Relaxed structures: Co3Cu2Al8

Films of Co3Cu2Al8 with (110) faces were cut to different thicknesses. Each has the bulk's composition, and bare surfaces. Indices refer to the conventional cell of the ordered crystal (Cmmm). The in-plane lattice was held at the bulk's, and all atoms relaxed.

Co3Cu2Al8 (Cmmm), relaxed in r2SCAN+rVV10:
{"group": "Cmmm", "cell": {"a": 7.997, "b": 11.334, "c": 4.02}, "sites": [["Al", "4j", 0, 0.1244, 0.5], ["Al", "4j", 0, 0.3834, 0.5], ["Al", "8p", 0.241, 0.3806, 0], ["Co", "2a", 0, 0, 0], ["Co", "4h", 0.2417, 0, 0.5], ["Cu", "4i", 0, 0.2454, 0]]}

The (110) surface of Co3Cu2Al8 (Cmmm), 6.5 Å film, relaxed in r2SCAN:
13
Lattice="4.0263 0 0 0 6.9536 0 0 0 18.0149" pbc="T T F"
Al 0 2.634 6.565
Al 2.013 5.667 6.727
Cu 0 0.103 7.267
Co 2.013 3.496 7.501
Al 2.013 1.215 8.109
Al 0 4.664 8.212
Co 0 2.341 9.007
Al 0 0.017 9.803
Al 2.013 3.467 9.906
Co 2.013 1.186 10.514
Cu 0 4.579 10.748
Al 2.013 5.968 11.288
Al 0 2.048 11.45

The (110) surface of Co3Cu2Al8 (Cmmm), 6.5 Å film, relaxed in PBEsol:
13
Lattice="4.0253 0 0 0 6.939 0 0 0 18.0149" pbc="T T F"
Al 0 2.628 6.564
Al 2.013 5.657 6.716
Cu 0 0.101 7.25
Co 2.013 3.488 7.509
Al 2.013 1.204 8.105
Al 0 4.66 8.228
Co 0 2.336 9.007
Al 0 0.012 9.787
Al 2.013 3.468 9.91
Co 2.013 1.184 10.506
Cu 0 4.571 10.765
Al 2.013 5.954 11.299
Al 0 2.044 11.451

The (110) surface of Co3Cu2Al8 (Cmmm), 6.5 Å film, relaxed in r2SCAN+rVV10:
13
Lattice="4.0205 0 0 0 6.9358 0 0 0 18.0149" pbc="T T F"
Al 0 2.623 6.56
Al 2.01 5.651 6.714
Cu 0 0.103 7.269
Co 2.01 3.484 7.499
Al 2.01 1.207 8.117
Al 0 4.653 8.21
Co 0 2.335 9.007
Al 0 0.016 9.804
Al 2.01 3.463 9.898
Co 2.01 1.186 10.516
Cu 0 4.567 10.746
Al 2.01 5.955 11.301
Al 0 2.046 11.454

The (110) surface of Co3Cu2Al8 (Cmmm), 13.1 Å film, relaxed in r2SCAN:
26
Lattice="4.0263 0 0 0 6.9536 0 0 0 24.5552" pbc="T T F"
Al 0 2.594 6.558
Al 2.013 5.707 6.757
Cu 0 0.107 7.339
Co 2.013 3.496 7.448
Al 2.013 1.229 8.107
Al 0 4.667 8.152
Co 0 2.353 9.029
Al 2.013 3.504 9.816
Al 0 0.044 9.894
Co 2.013 1.213 10.553
Cu 0 4.626 10.649
Al 0 2.243 11.466
Al 2.013 5.907 11.523
Al 2.013 1.115 13.032
Al 0 4.779 13.089
Cu 0 2.396 13.906
Co 2.013 5.81 14.003
Al 0 0.025 14.661
Al 2.013 3.518 14.739
Co 0 4.669 15.527
Al 0 2.355 16.403
Al 2.013 5.793 16.448
Co 2.013 3.527 17.107
Cu 0 6.916 17.216
Al 2.013 1.316 17.798
Al 0 4.428 17.997

The (110) surface of Co3Cu2Al8 (Cmmm), 13.1 Å film, relaxed in PBEsol:
26
Lattice="4.0253 0 0 0 6.939 0 0 0 24.5552" pbc="T T F"
Al 0 2.583 6.556
Al 2.013 5.693 6.744
Cu 0 0.105 7.328
Co 2.013 3.483 7.454
Al 2.013 1.214 8.122
Al 0 4.66 8.163
Co 0 2.346 9.032
Al 2.013 3.501 9.827
Al 0 0.039 9.888
Co 2.013 1.21 10.556
Cu 0 4.618 10.651
Al 0 2.238 11.469
Al 2.013 5.892 11.521
Al 2.013 1.116 13.034
Al 0 4.769 13.086
Cu 0 2.39 13.904
Co 2.013 5.798 13.999
Al 0 0.03 14.667
Al 2.013 3.507 14.729
Co 0 4.662 15.523
Al 0 2.347 16.392
Al 2.013 5.793 16.433
Co 2.013 3.524 17.101
Cu 0 6.902 17.227
Al 2.013 1.314 17.811
Al 0 4.424 17.999

The (110) surface of Co3Cu2Al8 (Cmmm), 13.1 Å film, relaxed in r2SCAN+rVV10:
26
Lattice="4.0205 0 0 0 6.9358 0 0 0 24.5552" pbc="T T F"
Al 0 2.587 6.561
Al 2.01 5.693 6.751
Cu 0 0.11 7.344
Co 2.01 3.487 7.456
Al 2.01 1.223 8.118
Al 0 4.659 8.158
Co 0 2.348 9.033
Al 2.01 3.499 9.822
Al 0 0.043 9.896
Co 2.01 1.212 10.557
Cu 0 4.614 10.65
Al 0 2.238 11.469
Al 2.01 5.892 11.523
Al 2.01 1.113 13.033
Al 0 4.766 13.086
Cu 0 2.39 13.905
Co 2.01 5.793 13.999
Al 0 0.026 14.659
Al 2.01 3.505 14.733
Co 0 4.656 15.522
Al 0 2.345 16.397
Al 2.01 5.781 16.437
Co 2.01 3.518 17.099
Cu 0 6.895 17.211
Al 2.01 1.312 17.805
Al 0 4.418 17.994

The (110) surface of Co3Cu2Al8 (Cmmm), 19.6 Å film, relaxed in r2SCAN:
39
Lattice="4.0263 0 0 0 6.9536 0 0 0 31.0955" pbc="T T F"
Al 0 2.586 6.564
Al 2.013 5.713 6.751
Cu 0 0.105 7.338
Co 2.013 3.497 7.451
Al 2.013 1.228 8.11
Al 0 4.669 8.138
Co 0 2.357 9.031
Al 2.013 3.502 9.819
Al 0 0.051 9.89
Co 2.013 1.219 10.555
Cu 0 4.629 10.629
Al 0 2.246 11.474
Al 2.013 5.913 11.511
Al 2.013 1.117 13.035
Al 0 4.77 13.083
Cu 0 2.4 13.923
Co 2.013 5.798 13.962
Al 0 0.035 14.644
Al 2.013 3.522 14.739
Co 0 4.682 15.548
Al 2.013 5.841 16.357
Al 0 2.374 16.452
Co 2.013 3.566 17.133
Cu 0 0.009 17.173
Al 0 4.593 18.012
Al 2.013 1.293 18.06
Al 0 0.164 19.621
Al 2.013 3.45 19.584
Co 2.013 1.191 20.541
Cu 0 4.734 20.466
Al 0 2.359 21.206
Al 2.013 5.861 21.277
Co 0 0.052 22.065
Al 2.013 1.181 22.985
Al 0 4.694 22.957
Co 2.013 5.866 23.645
Cu 0 2.304 23.757
Al 2.013 3.65 24.344
Al 0 6.778 24.532

The (110) surface of Co3Cu2Al8 (Cmmm), 19.6 Å film, relaxed in PBEsol:
39
Lattice="4.0253 0 0 0 6.939 0 0 0 31.0955" pbc="T T F"
Al 0 2.574 6.568
Al 2.013 5.699 6.747
Cu 0 0.104 7.332
Co 2.013 3.485 7.463
Al 2.013 1.215 8.126
Al 0 4.662 8.156
Co 0 2.35 9.041
Al 2.013 3.499 9.835
Al 0 0.044 9.889
Co 2.013 1.214 10.56
Cu 0 4.618 10.639
Al 0 2.24 11.482
Al 2.013 5.897 11.514
Al 2.013 1.118 13.04
Al 0 4.757 13.084
Cu 0 2.394 13.926
Co 2.013 5.785 13.964
Al 0 0.037 14.646
Al 2.013 3.508 14.737
Co 0 4.672 15.548
Al 2.013 5.836 16.358
Al 0 2.367 16.45
Co 2.013 3.559 17.131
Cu 0 0.011 17.17
Al 0 4.587 18.011
Al 2.013 1.287 18.055
Al 0 0.164 19.613
Al 2.013 3.447 19.582
Co 2.013 1.19 20.535
Cu 0 4.725 20.457
Al 0 2.361 21.207
Al 2.013 5.845 21.261
Co 0 0.055 22.054
Al 0 4.682 22.94
Al 2.013 1.19 22.969
Co 2.013 5.859 23.632
Cu 0 2.301 23.763
Al 2.013 3.645 24.349
Al 0 6.769 24.527

The (110) surface of Co3Cu2Al8 (Cmmm), 19.6 Å film, relaxed in r2SCAN+rVV10:
39
Lattice="4.0205 0 0 0 6.9358 0 0 0 31.0955" pbc="T T F"
Al 0 2.581 6.573
Al 2.01 5.7 6.753
Cu 0 0.109 7.352
Co 2.01 3.489 7.465
Al 2.01 1.224 8.127
Al 0 4.662 8.151
Co 0 2.354 9.042
Al 2.01 3.499 9.831
Al 0 0.051 9.9
Co 2.01 1.219 10.564
Cu 0 4.618 10.637
Al 0 2.242 11.483
Al 2.01 5.899 11.518
Al 2.01 1.117 13.041
Al 0 4.759 13.086
Cu 0 2.396 13.927
Co 2.01 5.783 13.966
Al 0 0.037 14.645
Al 2.01 3.51 14.739
Co 0 4.67 15.548
Al 2.01 5.829 16.356
Al 0 2.366 16.451
Co 2.01 3.557 17.13
Cu 0 0.007 17.168
Al 0 4.58 18.009
Al 2.01 1.286 18.054
Al 0 0.161 19.612
Al 2.01 3.44 19.578
Co 2.01 1.184 20.531
Cu 0 4.721 20.458
Al 0 2.353 21.196
Al 2.01 5.841 21.265
Co 0 0.05 22.054
Al 0 4.677 22.944
Al 2.01 1.179 22.968
Co 2.01 5.85 23.63
Cu 0 2.294 23.744
Al 2.01 3.639 24.342
Al 0 6.759 24.522
